Relaxed structures: Ca3Se2Te

Hydrostatic pressure was applied to Ca3Se2Te. The atoms and the lattice relaxed at each pressure.

Ca3Se2Te (P-3m1), relaxed in PBEsol (VASP):
{"group": "P-3m1", "cell": {"a": 4.249, "c": 10.448}, "sites": [["Ca", "1a", 0, 0, 0], ["Ca", "2d", "1/3", "2/3", 0.3184], ["Se", "2d", "1/3", "2/3", 0.8404], ["Te", "1b", 0, 0, 0.5]]}

Ca3Se2Te (P-3m1), relaxed in LDA (GPAW):
{"group": "P-3m1", "cell": {"a": 4.195, "c": 10.312}, "sites": [["Ca", "1a", 0, 0, 0], ["Ca", "2d", "1/3", "2/3", 0.3183], ["Se", "2d", "1/3", "2/3", 0.8405], ["Te", "1b", 0, 0, 0.5]]}

Ca3Se2Te (P-3m1), relaxed in SCAN (VASP):
{"group": "P-3m1", "cell": {"a": 4.298, "c": 10.563}, "sites": [["Ca", "1a", 0, 0, 0], ["Ca", "2d", "1/3", "2/3", 0.3176], ["Se", "2d", "1/3", "2/3", 0.841], ["Te", "1b", 0, 0, 0.5]]}

Ca3Se2Te (P-3m1), relaxed in HSE06 (VASP):
{"group": "P-3m1", "cell": {"a": 4.302, "c": 10.574}, "sites": [["Ca", "1a", 0, 0, 0], ["Ca", "2d", "1/3", "2/3", 0.3188], ["Se", "2d", "1/3", "2/3", 0.8403], ["Te", "1b", 0, 0, 0.5]]}

Ca3Se2Te (P-3m1), at 1 GPa, relaxed in r2SCAN (VASP):
{"group": "P-3m1", "cell": {"a": 4.274, "c": 10.504}, "sites": [["Ca", "1a", 0, 0, 0], ["Ca", "2d", "1/3", "2/3", 0.3185], ["Se", "2d", "1/3", "2/3", 0.8405], ["Te", "1b", 0, 0, 0.5]]}

Ca3Se2Te (P-3m1), at 1 GPa, relaxed in PBEsol (VASP):
{"group": "P-3m1", "cell": {"a": 4.221, "c": 10.378}, "sites": [["Ca", "1a", 0, 0, 0], ["Ca", "2d", "1/3", "2/3", 0.3183], ["Se", "2d", "1/3", "2/3", 0.8404], ["Te", "1b", 0, 0, 0.5]]}

Ca3Se2Te (P-3m1), at 1 GPa, relaxed in LDA (GPAW):
{"group": "P-3m1", "cell": {"a": 4.169, "c": 10.248}, "sites": [["Ca", "1a", 0, 0, 0], ["Ca", "2d", "1/3", "2/3", 0.3182], ["Se", "2d", "1/3", "2/3", 0.8405], ["Te", "1b", 0, 0, 0.5]]}

Ca3Se2Te (P-3m1), at 1 GPa, relaxed in HSE06 (VASP):
{"group": "P-3m1", "cell": {"a": 4.273, "c": 10.502}, "sites": [["Ca", "1a", 0, 0, 0], ["Ca", "2d", "1/3", "2/3", 0.3186], ["Se", "2d", "1/3", "2/3", 0.8404], ["Te", "1b", 0, 0, 0.5]]}

Ca3Se2Te (P-3m1), at 2 GPa, relaxed in r2SCAN (VASP):
{"group": "P-3m1", "cell": {"a": 4.248, "c": 10.439}, "sites": [["Ca", "1a", 0, 0, 0], ["Ca", "2d", "1/3", "2/3", 0.3183], ["Se", "2d", "1/3", "2/3", 0.8405], ["Te", "1b", 0, 0, 0.5]]}

Ca3Se2Te (P-3m1), at 2 GPa, relaxed in PBEsol (VASP):
{"group": "P-3m1", "cell": {"a": 4.195, "c": 10.314}, "sites": [["Ca", "1a", 0, 0, 0], ["Ca", "2d", "1/3", "2/3", 0.3182], ["Se", "2d", "1/3", "2/3", 0.8405], ["Te", "1b", 0, 0, 0.5]]}

Ca3Se2Te (P-3m1), at 2 GPa, relaxed in LDA (GPAW):
{"group": "P-3m1", "cell": {"a": 4.145, "c": 10.19}, "sites": [["Ca", "1a", 0, 0, 0], ["Ca", "2d", "1/3", "2/3", 0.3181], ["Se", "2d", "1/3", "2/3", 0.8405], ["Te", "1b", 0, 0, 0.5]]}

Ca3Se2Te (P-3m1), at 2 GPa, relaxed in HSE06 (VASP):
{"group": "P-3m1", "cell": {"a": 4.245, "c": 10.435}, "sites": [["Ca", "1a", 0, 0, 0], ["Ca", "2d", "1/3", "2/3", 0.3185], ["Se", "2d", "1/3", "2/3", 0.8404], ["Te", "1b", 0, 0, 0.5]]}

Ca3Se2Te (P-3m1), at 3 GPa, relaxed in r2SCAN (VASP):
{"group": "P-3m1", "cell": {"a": 4.223, "c": 10.379}, "sites": [["Ca", "1a", 0, 0, 0], ["Ca", "2d", "1/3", "2/3", 0.3182], ["Se", "2d", "1/3", "2/3", 0.8405], ["Te", "1b", 0, 0, 0.5]]}

Ca3Se2Te (P-3m1), at 3 GPa, relaxed in PBEsol (VASP):
{"group": "P-3m1", "cell": {"a": 4.17, "c": 10.255}, "sites": [["Ca", "1a", 0, 0, 0], ["Ca", "2d", "1/3", "2/3", 0.3181], ["Se", "2d", "1/3", "2/3", 0.8405], ["Te", "1b", 0, 0, 0.5]]}

Ca3Se2Te (P-3m1), at 3 GPa, relaxed in LDA (GPAW):
{"group": "P-3m1", "cell": {"a": 4.123, "c": 10.136}, "sites": [["Ca", "1a", 0, 0, 0], ["Ca", "2d", "1/3", "2/3", 0.318], ["Se", "2d", "1/3", "2/3", 0.8405], ["Te", "1b", 0, 0, 0.5]]}

Ca3Se2Te (P-3m1), at 3 GPa, relaxed in SCAN (VASP):
{"group": "P-3m1", "cell": {"a": 4.218, "c": 10.388}, "sites": [["Ca", "1a", 0, 0, 0], ["Ca", "2d", "1/3", "2/3", 0.318], ["Se", "2d", "1/3", "2/3", 0.8407], ["Te", "1b", 0, 0, 0.5]]}

Ca3Se2Te (P-3m1), at 3 GPa, relaxed in HSE06 (VASP):
{"group": "P-3m1", "cell": {"a": 4.22, "c": 10.374}, "sites": [["Ca", "1a", 0, 0, 0], ["Ca", "2d", "1/3", "2/3", 0.3184], ["Se", "2d", "1/3", "2/3", 0.8404], ["Te", "1b", 0, 0, 0.5]]}
